Relaxed structures: InGa3AsSb3

Biaxial strain was applied to InGa3AsSb3 in the (0001) plane. Positive strain is tensile. Indices refer to the conventional cell of the ordered crystal (R3m). The atoms and the rest of the lattice relaxed, so that the only stress is the imposed one.

InGa3AsSb3 (R3m), relaxed in HSE06 (our DFT code):
{"group": "R3m", "cell": {"a": 4.337, "c": 42.627}, "sites": [["As", "3a", 0, 0, 0.3134], ["Ga", "3a", 0, 0, 0.2555], ["Ga", "3a", 0, 0, 0.7466], ["Ga", "3a", 0, 0, 0.9966], ["In", "3a", 0, 0, 0.502], ["Sb", "3a", 0, 0, 0.0592], ["Sb", "3a", 0, 0, 0.5679], ["Sb", "3a", 0, 0, 0.8087]]}

InGa3AsSb3 (R3m), relaxed in LDA (CP2K):
{"group": "R3m", "cell": {"a": 4.282, "c": 42.095}, "sites": [["As", "3a", 0, 0, 0.3135], ["Ga", "3a", 0, 0, 0.2555], ["Ga", "3a", 0, 0, 0.7465], ["Ga", "3a", 0, 0, 0.9967], ["In", "3a", 0, 0, 0.502], ["Sb", "3a", 0, 0, 0.0592], ["Sb", "3a", 0, 0, 0.568], ["Sb", "3a", 0, 0, 0.8086]]}

InGa3AsSb3 (R3m), -1.5% biaxial strain in the (0001) plane, relaxed in r2SCAN (our DFT code):
{"group": "R3m", "cell": {"a": 4.268, "c": 42.926}, "sites": [["As", "3a", 0, 0, 0.3132], ["Ga", "3a", 0, 0, 0.256], ["Ga", "3a", 0, 0, 0.7467], ["Ga", "3a", 0, 0, 0.9968], ["In", "3a", 0, 0, 0.5024], ["Sb", "3a", 0, 0, 0.0588], ["Sb", "3a", 0, 0, 0.5679], ["Sb", "3a", 0, 0, 0.8082]]}

InGa3AsSb3 (R3m), -1.5% biaxial strain in the (0001) plane, relaxed in PBEsol (our DFT code):
{"group": "R3m", "cell": {"a": 4.251, "c": 42.81}, "sites": [["As", "3a", 0, 0, 0.3133], ["Ga", "3a", 0, 0, 0.256], ["Ga", "3a", 0, 0, 0.7467], ["Ga", "3a", 0, 0, 0.9967], ["In", "3a", 0, 0, 0.5025], ["Sb", "3a", 0, 0, 0.0588], ["Sb", "3a", 0, 0, 0.5678], ["Sb", "3a", 0, 0, 0.8081]]}

InGa3AsSb3 (R3m), -1.5% biaxial strain in the (0001) plane, relaxed in HSE06 (our DFT code):
{"group": "R3m", "cell": {"a": 4.272, "c": 42.935}, "sites": [["As", "3a", 0, 0, 0.3133], ["Ga", "3a", 0, 0, 0.2559], ["Ga", "3a", 0, 0, 0.7468], ["Ga", "3a", 0, 0, 0.9968], ["In", "3a", 0, 0, 0.5024], ["Sb", "3a", 0, 0, 0.0589], ["Sb", "3a", 0, 0, 0.5677], ["Sb", "3a", 0, 0, 0.8083]]}

InGa3AsSb3 (R3m), -1.5% biaxial strain in the (0001) plane, relaxed in LDA (CP2K):
{"group": "R3m", "cell": {"a": 4.217, "c": 42.445}, "sites": [["As", "3a", 0, 0, 0.6867], ["Ga", "3a", 0, 0, 0.0032], ["Ga", "3a", 0, 0, 0.2533], ["Ga", "3a", 0, 0, 0.7442], ["In", "3a", 0, 0, 0.4975], ["Sb", "3a", 0, 0, 0.1918], ["Sb", "3a", 0, 0, 0.4322], ["Sb", "3a", 0, 0, 0.9412]]}

InGa3AsSb3 (R3m), -3% biaxial strain in the (0001) plane, relaxed in r2SCAN (our DFT code):
{"group": "R3m", "cell": {"a": 4.203, "c": 43.249}, "sites": [["As", "3a", 0, 0, 0.3131], ["Ga", "3a", 0, 0, 0.2563], ["Ga", "3a", 0, 0, 0.7469], ["Ga", "3a", 0, 0, 0.997], ["In", "3a", 0, 0, 0.5028], ["Sb", "3a", 0, 0, 0.0585], ["Sb", "3a", 0, 0, 0.5677], ["Sb", "3a", 0, 0, 0.8077]]}

InGa3AsSb3 (R3m), -3% biaxial strain in the (0001) plane, relaxed in PBEsol (our DFT code):
{"group": "R3m", "cell": {"a": 4.187, "c": 43.205}, "sites": [["As", "3a", 0, 0, 0.3131], ["Ga", "3a", 0, 0, 0.2564], ["Ga", "3a", 0, 0, 0.7469], ["Ga", "3a", 0, 0, 0.9969], ["In", "3a", 0, 0, 0.5031], ["Sb", "3a", 0, 0, 0.0583], ["Sb", "3a", 0, 0, 0.5676], ["Sb", "3a", 0, 0, 0.8077]]}

InGa3AsSb3 (R3m), -3% biaxial strain in the (0001) plane, relaxed in HSE06 (our DFT code):
{"group": "R3m", "cell": {"a": 4.207, "c": 43.258}, "sites": [["As", "3a", 0, 0, 0.3131], ["Ga", "3a", 0, 0, 0.2562], ["Ga", "3a", 0, 0, 0.747], ["Ga", "3a", 0, 0, 0.9969], ["In", "3a", 0, 0, 0.5028], ["Sb", "3a", 0, 0, 0.0585], ["Sb", "3a", 0, 0, 0.5675], ["Sb", "3a", 0, 0, 0.8079]]}

InGa3AsSb3 (R3m), -3% biaxial strain in the (0001) plane, relaxed in LDA (CP2K):
{"group": "R3m", "cell": {"a": 4.153, "c": 42.835}, "sites": [["As", "3a", 0, 0, 0.3131], ["Ga", "3a", 0, 0, 0.2562], ["Ga", "3a", 0, 0, 0.7469], ["Ga", "3a", 0, 0, 0.997], ["In", "3a", 0, 0, 0.503], ["Sb", "3a", 0, 0, 0.0584], ["Sb", "3a", 0, 0, 0.5676], ["Sb", "3a", 0, 0, 0.8077]]}

InGa3AsSb3 (R3m), -4.5% biaxial strain in the (0001) plane, relaxed in r2SCAN (our DFT code):
{"group": "R3m", "cell": {"a": 4.138, "c": 43.614}, "sites": [["As", "3a", 0, 0, 0.6871], ["Ga", "3a", 0, 0, 0.0029], ["Ga", "3a", 0, 0, 0.2529], ["Ga", "3a", 0, 0, 0.7433], ["In", "3a", 0, 0, 0.4967], ["Sb", "3a", 0, 0, 0.1927], ["Sb", "3a", 0, 0, 0.4325], ["Sb", "3a", 0, 0, 0.9419]]}

InGa3AsSb3 (R3m), -4.5% biaxial strain in the (0001) plane, relaxed in PBEsol (our DFT code):
{"group": "R3m", "cell": {"a": 4.122, "c": 43.653}, "sites": [["As", "3a", 0, 0, 0.3129], ["Ga", "3a", 0, 0, 0.2568], ["Ga", "3a", 0, 0, 0.7471], ["Ga", "3a", 0, 0, 0.997], ["In", "3a", 0, 0, 0.5037], ["Sb", "3a", 0, 0, 0.0578], ["Sb", "3a", 0, 0, 0.5674], ["Sb", "3a", 0, 0, 0.8072]]}

InGa3AsSb3 (R3m), -4.5% biaxial strain in the (0001) plane, relaxed in HSE06 (our DFT code):
{"group": "R3m", "cell": {"a": 4.142, "c": 43.596}, "sites": [["As", "3a", 0, 0, 0.3129], ["Ga", "3a", 0, 0, 0.2566], ["Ga", "3a", 0, 0, 0.7472], ["Ga", "3a", 0, 0, 0.9971], ["In", "3a", 0, 0, 0.5032], ["Sb", "3a", 0, 0, 0.0582], ["Sb", "3a", 0, 0, 0.5673], ["Sb", "3a", 0, 0, 0.8075]]}

InGa3AsSb3 (R3m), -4.5% biaxial strain in the (0001) plane, relaxed in LDA (CP2K):
{"group": "R3m", "cell": {"a": 4.089, "c": 43.269}, "sites": [["As", "3a", 0, 0, 0.3129], ["Ga", "3a", 0, 0, 0.2567], ["Ga", "3a", 0, 0, 0.7471], ["Ga", "3a", 0, 0, 0.9972], ["In", "3a", 0, 0, 0.5036], ["Sb", "3a", 0, 0, 0.0579], ["Sb", "3a", 0, 0, 0.5674], ["Sb", "3a", 0, 0, 0.8072]]}

InGa3AsSb3 (R3m), -4.5% biaxial strain in the (0001) plane, other dimensions held, relaxed in r2SCAN (our DFT code):
{"group": "R3m", "cell": {"a": 4.138, "c": 42.614}, "sites": [["As", "3a", 0, 0, 0.6867], ["Ga", "3a", 0, 0, 0.0031], ["Ga", "3a", 0, 0, 0.2532], ["Ga", "3a", 0, 0, 0.7435], ["In", "3a", 0, 0, 0.4969], ["Sb", "3a", 0, 0, 0.1925], ["Sb", "3a", 0, 0, 0.4323], ["Sb", "3a", 0, 0, 0.9417]]}

InGa3AsSb3 (R3m), -4.5% biaxial strain in the (0001) plane, other dimensions held, relaxed in PBEsol (our DFT code):
{"group": "R3m", "cell": {"a": 4.122, "c": 42.45}, "sites": [["As", "3a", 0, 0, 0.3134], ["Ga", "3a", 0, 0, 0.2565], ["Ga", "3a", 0, 0, 0.7468], ["Ga", "3a", 0, 0, 0.9968], ["In", "3a", 0, 0, 0.5033], ["Sb", "3a", 0, 0, 0.0581], ["Sb", "3a", 0, 0, 0.5677], ["Sb", "3a", 0, 0, 0.8075]]}

InGa3AsSb3 (R3m), -4.5% biaxial strain in the (0001) plane, other dimensions held, relaxed in HSE06 (our DFT code):
{"group": "R3m", "cell": {"a": 4.142, "c": 42.626}, "sites": [["As", "3a", 0, 0, 0.3133], ["Ga", "3a", 0, 0, 0.2564], ["Ga", "3a", 0, 0, 0.7469], ["Ga", "3a", 0, 0, 0.9968], ["In", "3a", 0, 0, 0.5031], ["Sb", "3a", 0, 0, 0.0583], ["Sb", "3a", 0, 0, 0.5676], ["Sb", "3a", 0, 0, 0.8077]]}

InGa3AsSb3 (R3m), -4.5% biaxial strain in the (0001) plane, other dimensions held, relaxed in LDA (CP2K):
{"group": "R3m", "cell": {"a": 4.089, "c": 42.1}, "sites": [["As", "3a", 0, 0, 0.3133], ["Ga", "3a", 0, 0, 0.2564], ["Ga", "3a", 0, 0, 0.7468], ["Ga", "3a", 0, 0, 0.9969], ["In", "3a", 0, 0, 0.5032], ["Sb", "3a", 0, 0, 0.0582], ["Sb", "3a", 0, 0, 0.5677], ["Sb", "3a", 0, 0, 0.8075]]}
